Relaxed structures: LaPdGeP

Films of LaPdGeP with (100) faces were cut to different thicknesses. Each has the bulk's composition, and bare surfaces. Indices refer to the conventional cell of the ordered crystal (P4/nmm). The in-plane lattice was held at the bulk's, and all atoms relaxed.

LaPdGeP (P4/nmm), relaxed in PBEsol:
{"group": "P4/nmm", "origin": 2, "cell": {"a": 4.165, "c": 9.54}, "sites": [["Ge", "2c", 0.25, 0.25, 0.1404], ["La", "2c", 0.25, 0.25, 0.6873], ["P", "2c", 0.25, 0.25, 0.3807], ["Pd", "2a", 0.25, 0.75, 0]]}

The (100) surface of LaPdGeP (P4/nmm), 6.2 Å film, relaxed in r2SCAN:
12
Lattice="4.2218 0 0 0 9.6469 0 0 0 17.1653" pbc="T T F"
Ge 2.111 8.275 6.301
P 2.111 6.008 6.472
La 2.111 3.234 6.685
Pd 0 9.397 6.726
Pd 2.111 0.08 8.583
Ge 0 1.348 8.583
P 0 3.685 8.583
La 0 6.579 8.583
Pd 0 9.397 10.439
La 2.111 3.234 10.48
P 2.111 6.008 10.694
Ge 2.111 8.275 10.864

The (100) surface of LaPdGeP (P4/nmm), 6.2 Å film, relaxed in PBEsol:
12
Lattice="4.1652 0 0 0 9.5399 0 0 0 17.1653" pbc="T T F"
Ge 2.083 8.177 6.316
P 2.083 5.91 6.506
La 2.083 3.159 6.708
Pd 0 9.321 6.731
Pd 2.083 0.067 8.583
Ge 0 1.367 8.583
P 0 3.691 8.583
La 0 6.531 8.583
Pd 0 9.321 10.434
La 2.083 3.159 10.458
P 2.083 5.91 10.66
Ge 2.083 8.177 10.849

The (100) surface of LaPdGeP (P4/nmm), 8.3 Å film, relaxed in r2SCAN:
16
Lattice="4.2218 0 0 0 9.6469 0 0 0 19.248" pbc="T T F"
Ge 2.111 8.314 6.239
P 2.111 6.003 6.41
Pd 0 9.448 6.661
La 2.111 3.196 6.857
La 0 6.667 8.332
Pd 2.111 0.013 8.521
Ge 0 1.309 8.64
P 0 3.666 8.678
P 2.111 5.981 10.57
Ge 2.111 8.337 10.608
Pd 0 9.634 10.727
La 2.111 2.98 10.916
La 0 6.451 12.391
Pd 2.111 0.199 12.587
P 0 3.644 12.838
Ge 0 1.333 13.009

The (100) surface of LaPdGeP (P4/nmm), 8.3 Å film, relaxed in PBEsol:
16
Lattice="4.1652 0 0 0 9.5399 0 0 0 19.248" pbc="T T F"
Ge 2.083 8.229 6.267
P 2.083 5.919 6.449
Pd 0 9.383 6.68
La 2.083 3.155 6.903
La 0 6.627 8.349
Pd 2.083 0.018 8.54
Ge 0 1.333 8.654
P 0 3.677 8.726
P 2.083 5.863 10.522
Ge 2.083 8.207 10.594
Pd 0 9.521 10.708
La 2.083 2.913 10.899
La 0 6.385 12.345
Pd 2.083 0.157 12.568
P 0 3.62 12.799
Ge 0 1.311 12.981

The (100) surface of LaPdGeP (P4/nmm), 10.4 Å film, relaxed in r2SCAN:
20
Lattice="4.2218 0 0 0 9.6469 0 0 0 21.3307" pbc="T T F"
Ge 2.111 8.27 6.239
P 2.111 6.002 6.444
La 2.111 3.222 6.743
Pd 0 9.402 6.655
Pd 2.111 0.014 8.525
La 0 6.632 8.494
Ge 0 1.314 8.572
P 0 3.657 8.59
Pd 0 0.025 10.665
La 2.111 3.026 10.665
P 2.111 6.043 10.665
Ge 2.111 8.34 10.665
P 0 3.657 12.741
Pd 2.111 0.014 12.806
Ge 0 1.314 12.758
La 0 6.632 12.837
La 2.111 3.222 14.588
Pd 0 9.402 14.675
P 2.111 6.002 14.886
Ge 2.111 8.27 15.091

The (100) surface of LaPdGeP (P4/nmm), 10.4 Å film, relaxed in PBEsol:
20
Lattice="4.1652 0 0 0 9.5399 0 0 0 21.3307" pbc="T T F"
Ge 2.083 8.173 6.289
P 2.083 5.905 6.505
Pd 0 9.323 6.698
La 2.083 3.15 6.789
La 0 6.574 8.521
Pd 2.083 0.011 8.56
Ge 0 1.336 8.601
P 0 3.661 8.629
Pd 0 0.018 10.665
La 2.083 2.983 10.665
P 2.083 5.929 10.665
Ge 2.083 8.215 10.665
Ge 0 1.336 12.73
P 0 3.661 12.701
Pd 2.083 0.011 12.771
La 0 6.574 12.809
La 2.083 3.15 14.542
Pd 0 9.323 14.632
P 2.083 5.905 14.826
Ge 2.083 8.173 15.041

The (100) surface of LaPdGeP (P4/nmm), 12.5 Å film, relaxed in r2SCAN:
24
Lattice="4.2218 0 0 0 9.6469 0 0 0 23.4133" pbc="T T F"
Ge 2.111 8.355 6.21
P 2.111 6.068 6.408
Pd 0 9.485 6.636
La 2.111 3.296 6.779
La 0 6.704 8.414
Pd 2.111 0.091 8.488
Ge 0 1.38 8.585
P 0 3.729 8.616
Pd 0 0.028 10.644
P 2.111 6.053 10.602
Ge 2.111 8.37 10.592
La 2.111 3.01 10.787
La 0 6.637 12.627
Ge 0 1.277 12.822
P 0 3.594 12.811
Pd 2.111 9.619 12.769
P 2.111 5.918 14.798
Ge 2.111 8.267 14.828
Pd 0 9.556 14.926
La 2.111 2.943 15
La 0 6.351 16.635
Pd 2.111 0.162 16.778
P 0 3.579 17.005
Ge 0 1.292 17.203

The (100) surface of LaPdGeP (P4/nmm), 12.5 Å film, relaxed in PBEsol:
24
Lattice="4.1652 0 0 0 9.5399 0 0 0 23.4133" pbc="T T F"
Ge 2.083 8.269 6.275
P 2.083 5.985 6.46
Pd 0 9.419 6.698
La 2.083 3.253 6.858
Pd 2.083 0.097 8.545
La 0 6.656 8.453
Ge 0 1.412 8.634
P 0 3.741 8.704
P 2.083 5.944 10.577
Ge 2.083 8.244 10.606
Pd 0 0.03 10.662
La 2.083 2.982 10.804
La 0 6.557 12.609
Ge 0 1.296 12.808
P 0 3.596 12.836
Pd 2.083 9.51 12.752
P 2.083 5.799 14.709
Ge 2.083 8.128 14.78
Pd 0 9.443 14.868
La 2.083 2.884 14.96
La 0 6.287 16.555
Pd 2.083 0.121 16.716
P 0 3.555 16.953
Ge 0 1.271 17.138
